Relaxed structures: Nb5WCN5

One point defect at a time was put into Nb5WCN5: N vacancy (site 2 of 5); N vacancy (site 3 of 5); N vacancy (site 4 of 5). The perfect cell has 36 atoms. Its lattice was held, and the atoms relaxed.

Nb5WCN5 (Cm), relaxed in r2SCAN:
{"group": "Cm", "cell": {"a": 12.277, "b": 2.963, "c": 7.574, "beta": 112.58}, "sites": [["C", "2a", 0.1669, 0, 0.8406], ["N", "2a", 0.0048, 0, 0.0025], ["N", "2a", 0.1655, 0.5, 0.3274], ["N", "2a", 0.3308, 0.5, 0.1655], ["N", "2a", 0.334, 0, 0.6661], ["N", "2a", 0.4984, 0, 0.4984], ["Nb", "2a", 0.0274, 0, 0.3058], ["Nb", "2a", 0.1935, 0.5, 0.6406], ["Nb", "2a", 0.3041, 0, 0.3603], ["Nb", "2a", 0.3611, 0, 0.9718], ["Nb", "2a", 0.4736, 0.5, 0.6958], ["W", "2a", 0.14, 0.5, 0.0252]]}

Nb5WCN5 (Cm), relaxed in PBEsol:
{"group": "Cm", "cell": {"a": 12.144, "b": 2.951, "c": 7.513, "beta": 112.11}, "sites": [["C", "2a", 0.1671, 0, 0.84], ["N", "2a", 0.0044, 0, 0.0028], ["N", "2a", 0.1653, 0.5, 0.3278], ["N", "2a", 0.3309, 0.5, 0.1651], ["N", "2a", 0.3339, 0, 0.6661], ["N", "2a", 0.4986, 0, 0.4987], ["Nb", "2a", 0.0272, 0, 0.3059], ["Nb", "2a", 0.1936, 0.5, 0.64], ["Nb", "2a", 0.3041, 0, 0.3603], ["Nb", "2a", 0.3614, 0, 0.972], ["Nb", "2a", 0.4734, 0.5, 0.6956], ["W", "2a", 0.1401, 0.5, 0.0258]]}

Nb5WCN5 (Cm), relaxed in r2SCAN+D3(BJ):
{"group": "Cm", "cell": {"a": 12.231, "b": 2.952, "c": 7.547, "beta": 112.57}, "sites": [["C", "2a", 0.1669, 0, 0.8404], ["N", "2a", 0.0047, 0, 0.0025], ["N", "2a", 0.1655, 0.5, 0.3275], ["N", "2a", 0.3308, 0.5, 0.1655], ["N", "2a", 0.334, 0, 0.6661], ["N", "2a", 0.4984, 0, 0.4984], ["Nb", "2a", 0.0274, 0, 0.3058], ["Nb", "2a", 0.1935, 0.5, 0.6405], ["Nb", "2a", 0.3041, 0, 0.3604], ["Nb", "2a", 0.3611, 0, 0.9719], ["Nb", "2a", 0.4736, 0.5, 0.6958], ["W", "2a", 0.14, 0.5, 0.0253]]}

A neutral N vacancy (site 2 of 5) in Nb5WCN5 (Cm), 36-atom cell, relaxed in r2SCAN:
35
Lattice="-2.9144 0 6.9909 -6.1386 -4.4445 -0.0051 6.1386 -4.4445 0.0051" pbc="T T T"
Nb 1.626 -7.405 0.2
Nb 1.617 -4.445 0.199
Nb 1.626 -1.484 0.2
C -2.519 -5.933 1.107
C 3.618 -4.445 1.121
C -2.519 -2.956 1.107
Nb -0.577 -5.947 2.115
Nb -6.702 -4.445 2.127
Nb -0.577 -2.943 2.115
N 1.068 -7.404 2.343
N 1.04 -4.445 2.349
N 1.068 -1.485 2.343
Nb 2.715 -5.928 2.523
Nb -3.435 -4.445 2.487
Nb 2.715 -2.961 2.523
N -1.442 -7.427 3.508
N -1.442 -1.463 3.508
Nb -5.595 -5.929 4.469
Nb 0.529 -4.445 4.506
Nb -5.595 -2.96 4.469
N -3.991 -7.4 4.692
N -3.972 -4.445 4.695
N -3.991 -1.489 4.692
Nb -2.331 -5.946 4.848
Nb -2.331 -2.943 4.848
Nb 3.777 -4.445 4.857
N -0.349 -5.936 5.849
N -6.488 -4.445 5.828
N -0.349 -2.953 5.849
W -4.562 -7.406 6.81
W -4.556 -4.445 6.82
W -4.562 -1.483 6.81
N -2.965 -5.918 6.964
N 3.173 -4.445 6.979
N -2.965 -2.971 6.964

A neutral N vacancy (site 2 of 5) in Nb5WCN5 (Cm), 36-atom cell, relaxed in PBEsol:
35
Lattice="-2.8578 0 6.9478 -6.0719 -4.4269 -0.0269 6.0719 -4.4269 0.0269" pbc="T T T"
Nb 1.605 -7.376 0.202
Nb 1.594 -4.427 0.203
Nb 1.605 -1.478 0.202
C -2.493 -5.909 1.096
C 3.577 -4.427 1.134
C -2.493 -2.945 1.096
Nb -0.563 -5.923 2.105
Nb -6.62 -4.427 2.093
Nb -0.563 -2.931 2.105
N 1.064 -7.376 2.334
N 1.031 -4.427 2.346
N 1.064 -1.478 2.334
Nb 2.69 -5.906 2.526
Nb -3.39 -4.427 2.467
Nb 2.69 -2.948 2.526
N -1.415 -7.397 3.483
N -1.415 -1.457 3.483
Nb -5.516 -5.906 4.426
Nb -5.516 -2.947 4.426
Nb 0.54 -4.427 4.488
N -3.927 -7.372 4.657
N -3.901 -4.427 4.653
N -3.927 -1.482 4.657
Nb -2.284 -5.921 4.816
Nb 3.757 -4.427 4.848
Nb -2.284 -2.932 4.816
N -0.327 -5.912 5.822
N -6.396 -4.427 5.779
N -0.327 -2.941 5.822
W -4.489 -7.378 6.76
W -4.481 -4.427 6.767
W -4.489 -1.476 6.76
N -2.905 -5.898 6.918
N -2.905 -2.956 6.918
N 3.168 -4.427 6.956

A neutral N vacancy (site 2 of 5) in Nb5WCN5 (Cm), 36-atom cell, relaxed in r2SCAN+D3(BJ):
35
Lattice="-2.9027 0 6.9668 -6.1157 -4.4287 -0.0058 6.1157 -4.4287 0.0058" pbc="T T T"
Nb 1.619 -7.378 0.199
Nb 1.611 -4.429 0.198
Nb 1.619 -1.479 0.199
C -2.511 -5.912 1.104
C 3.604 -4.429 1.119
C -2.511 -2.946 1.104
Nb -0.576 -5.924 2.11
Nb -6.676 -4.429 2.119
Nb -0.576 -2.934 2.11
N 1.064 -7.378 2.336
N 1.036 -4.429 2.342
N 1.064 -1.48 2.336
Nb 2.704 -5.906 2.515
Nb -3.42 -4.429 2.48
Nb 2.704 -2.951 2.515
N -1.436 -7.4 3.495
N -1.436 -1.457 3.495
Nb -5.573 -5.907 4.453
Nb 0.525 -4.429 4.489
Nb -5.573 -2.95 4.453
N -3.976 -7.374 4.675
N -3.956 -4.429 4.678
N -3.976 -1.483 4.675
Nb -2.32 -5.923 4.83
Nb 3.763 -4.429 4.841
Nb -2.32 -2.934 4.83
N -0.348 -5.915 5.829
N -6.464 -4.429 5.808
N -0.348 -2.942 5.829
W -4.544 -7.38 6.786
W -4.539 -4.429 6.796
W -4.544 -1.478 6.786
N -2.953 -5.897 6.939
N -2.953 -2.961 6.939
N 3.163 -4.429 6.956

A neutral N vacancy (site 3 of 5) in Nb5WCN5 (Cm), 36-atom cell, relaxed in r2SCAN:
35
Lattice="-2.9144 0 6.9909 -6.1386 -4.4445 -0.0051 6.1386 -4.4445 0.0051" pbc="T T T"
Nb 1.616 -7.402 0.203
Nb 1.591 -4.445 0.163
Nb 1.616 -1.487 0.203
C -2.516 -5.926 1.11
C 3.59 -4.445 1.132
C -2.516 -2.963 1.11
Nb -0.546 -5.931 2.098
Nb -6.707 -4.445 2.126
Nb -0.546 -2.958 2.098
N -5.071 -5.908 2.332
N -5.071 -2.981 2.332
Nb 2.705 -5.953 2.53
Nb -3.414 -4.445 2.506
Nb 2.705 -2.936 2.53
N -1.439 -7.414 3.518
N -1.406 -4.445 3.495
N -1.439 -1.475 3.518
Nb -5.594 -5.928 4.467
Nb 0.571 -4.445 4.509
Nb -5.594 -2.961 4.467
N -3.988 -7.398 4.717
N -3.988 -4.445 4.697
N -3.988 -1.491 4.717
Nb -2.353 -5.926 4.845
Nb -2.353 -2.963 4.845
Nb 3.771 -4.445 4.858
N -0.356 -5.947 5.836
N -6.493 -4.445 5.834
N -0.356 -2.942 5.836
W -4.569 -7.41 6.819
W -4.555 -4.445 6.817
W -4.569 -1.479 6.819
N -2.973 -5.938 6.956
N 3.169 -4.445 6.984
N -2.973 -2.951 6.956

A neutral N vacancy (site 3 of 5) in Nb5WCN5 (Cm), 36-atom cell, relaxed in PBEsol:
35
Lattice="-2.8578 0 6.9478 -6.0719 -4.4269 -0.0269 6.0719 -4.4269 0.0269" pbc="T T T"
Nb 1.596 -7.372 0.209
Nb 1.569 -4.427 0.164
Nb 1.596 -1.482 0.209
C -2.488 -5.901 1.1
C 3.542 -4.427 1.147
C -2.488 -2.953 1.1
Nb -0.529 -5.909 2.085
Nb -6.63 -4.427 2.093
Nb -0.529 -2.944 2.085
N -5.007 -5.883 2.303
N -5.007 -2.971 2.303
Nb 2.681 -5.927 2.535
Nb -3.365 -4.427 2.487
Nb 2.681 -2.927 2.535
N -1.41 -7.386 3.496
N -1.37 -4.427 3.467
N -1.41 -1.468 3.496
Nb -5.516 -5.905 4.425
Nb -5.516 -2.949 4.425
Nb 0.58 -4.427 4.492
N -3.924 -7.368 4.679
N -3.924 -4.427 4.658
N -3.924 -1.485 4.679
Nb -2.304 -5.901 4.811
Nb 3.749 -4.427 4.848
Nb -2.304 -2.952 4.811
N -0.334 -5.93 5.81
N -6.405 -4.427 5.787
N -0.334 -2.924 5.81
W -4.498 -7.383 6.769
W -4.481 -4.427 6.766
W -4.498 -1.471 6.769
N -2.913 -5.917 6.908
N -2.913 -2.937 6.908
N 3.163 -4.427 6.962

A neutral N vacancy (site 3 of 5) in Nb5WCN5 (Cm), 36-atom cell, relaxed in r2SCAN+D3(BJ):
35
Lattice="-2.9027 0 6.9668 -6.1157 -4.4287 -0.0058 6.1157 -4.4287 0.0058" pbc="T T T"
Nb 1.609 -7.376 0.202
Nb 1.584 -4.429 0.165
Nb 1.609 -1.482 0.202
C -2.507 -5.905 1.108
C 3.575 -4.429 1.13
C -2.507 -2.952 1.108
Nb -0.542 -5.909 2.091
Nb -6.682 -4.429 2.118
Nb -0.542 -2.949 2.091
N -5.052 -5.887 2.323
N -5.052 -2.971 2.323
Nb 2.693 -5.93 2.522
Nb -3.4 -4.429 2.498
Nb 2.693 -2.928 2.522
N -1.433 -7.387 3.505
N -1.399 -4.429 3.482
N -1.433 -1.471 3.505
Nb -5.572 -5.907 4.451
Nb 0.57 -4.429 4.491
Nb -5.572 -2.951 4.451
N -3.971 -7.372 4.7
N -3.972 -4.429 4.68
N -3.971 -1.486 4.7
Nb -2.343 -5.905 4.827
Nb 3.758 -4.429 4.842
Nb -2.343 -2.953 4.827
N -0.355 -5.926 5.816
N -6.469 -4.429 5.813
N -0.355 -2.932 5.816
W -4.551 -7.384 6.795
W -4.537 -4.429 6.793
W -4.551 -1.473 6.795
N -2.96 -5.917 6.931
N -2.96 -2.94 6.931
N 3.159 -4.429 6.961

A neutral N vacancy (site 4 of 5) in Nb5WCN5 (Cm), 36-atom cell, relaxed in r2SCAN:
35
Lattice="-2.9144 0 6.9909 -6.1386 -4.4445 -0.0051 6.1386 -4.4445 0.0051" pbc="T T T"
Nb 1.643 -7.406 0.2
Nb 1.643 -4.446 0.2
Nb 1.622 -1.482 0.195
C -2.512 -5.926 1.108
C 3.63 -4.445 1.124
C -2.509 -2.962 1.119
Nb -0.564 -5.926 2.124
Nb -6.701 -4.439 2.124
Nb -0.562 -2.969 2.129
N 1.064 -7.396 2.339
N 1.064 -4.456 2.339
N 1.064 -1.482 2.334
Nb 2.713 -5.926 2.515
Nb -3.424 -4.438 2.508
Nb 2.714 -2.97 2.513
N -1.452 -7.417 3.489
N -1.452 -4.435 3.489
N -1.446 -1.482 3.512
Nb -5.589 -5.926 4.473
Nb 0.517 -4.433 4.483
Nb -5.622 -2.974 4.478
N -3.984 -7.416 4.708
N -3.984 -4.436 4.708
N -4.01 -1.482 4.713
Nb -2.356 -5.926 4.81
Nb 3.779 -4.442 4.86
Nb -2.359 -2.966 4.855
N -6.493 -4.457 5.832
N -0.354 -2.95 5.837
W -4.559 -7.412 6.81
W -4.559 -4.44 6.81
W -4.55 -1.482 6.847
N -2.962 -5.926 6.961
N 3.178 -4.426 6.976
N -2.96 -2.981 6.971

A neutral N vacancy (site 4 of 5) in Nb5WCN5 (Cm), 36-atom cell, relaxed in PBEsol:
35
Lattice="-2.8578 0 6.9478 -6.0719 -4.4269 -0.0269 6.0719 -4.4269 0.0269" pbc="T T T"
Nb 1.626 -7.374 0.202
Nb 1.626 -4.431 0.202
Nb 1.6 -1.476 0.198
C -2.482 -5.903 1.097
C 3.592 -4.426 1.136
C -2.48 -2.952 1.109
Nb -0.546 -5.903 2.113
Nb -6.618 -4.422 2.093
Nb -0.546 -2.956 2.12
N 1.062 -7.369 2.331
N 1.062 -4.436 2.331
N 1.062 -1.476 2.327
Nb 2.688 -5.903 2.515
Nb -3.381 -4.421 2.487
Nb 2.691 -2.957 2.514
N -1.424 -7.387 3.467
N -1.424 -4.418 3.467
N -1.421 -1.476 3.49
Nb -5.513 -5.903 4.432
Nb -5.548 -2.96 4.435
Nb 0.523 -4.418 4.462
N -3.924 -7.387 4.667
N 2.118 -5.903 4.704
N -3.924 -4.418 4.667
Nb -2.313 -5.903 4.778
Nb -2.316 -2.956 4.826
Nb 3.755 -4.422 4.853
N -6.404 -4.439 5.784
N -0.332 -2.939 5.811
W -4.484 -7.383 6.757
W -4.484 -4.422 6.757
W -4.476 -1.476 6.796
N -2.893 -5.903 6.912
N -2.898 -2.972 6.929
N 3.174 -4.406 6.956

A neutral N vacancy (site 4 of 5) in Nb5WCN5 (Cm), 36-atom cell, relaxed in r2SCAN+D3(BJ):
35
Lattice="-2.9027 0 6.9668 -6.1157 -4.4287 -0.0058 6.1157 -4.4287 0.0058" pbc="T T T"
Nb 1.637 -7.378 0.197
Nb 1.637 -4.432 0.197
Nb 1.614 -1.476 0.194
C -2.503 -5.905 1.105
C 3.616 -4.429 1.122
C -2.5 -2.952 1.116
Nb -0.562 -5.905 2.116
Nb -6.675 -4.423 2.117
Nb -0.559 -2.958 2.123
N 1.06 -7.37 2.331
N 1.06 -4.44 2.331
N 1.06 -1.476 2.326
Nb 2.703 -5.905 2.508
Nb -3.412 -4.422 2.5
Nb 2.704 -2.959 2.506
N -1.446 -7.391 3.476
N -1.446 -4.419 3.476
N -1.44 -1.476 3.5
Nb -5.568 -5.905 4.457
Nb 0.514 -4.419 4.47
Nb -5.602 -2.962 4.464
N -3.968 -7.39 4.691
N -3.968 -4.42 4.691
N -3.994 -1.476 4.696
Nb -2.345 -5.905 4.793
Nb 3.766 -4.426 4.844
Nb -2.35 -2.955 4.838
N -6.469 -4.442 5.811
N -0.353 -2.939 5.817
W -4.541 -7.386 6.785
W -4.541 -4.424 6.785
W -4.534 -1.476 6.821
N -2.949 -5.905 6.936
N -2.948 -2.971 6.947
N 3.168 -4.41 6.953
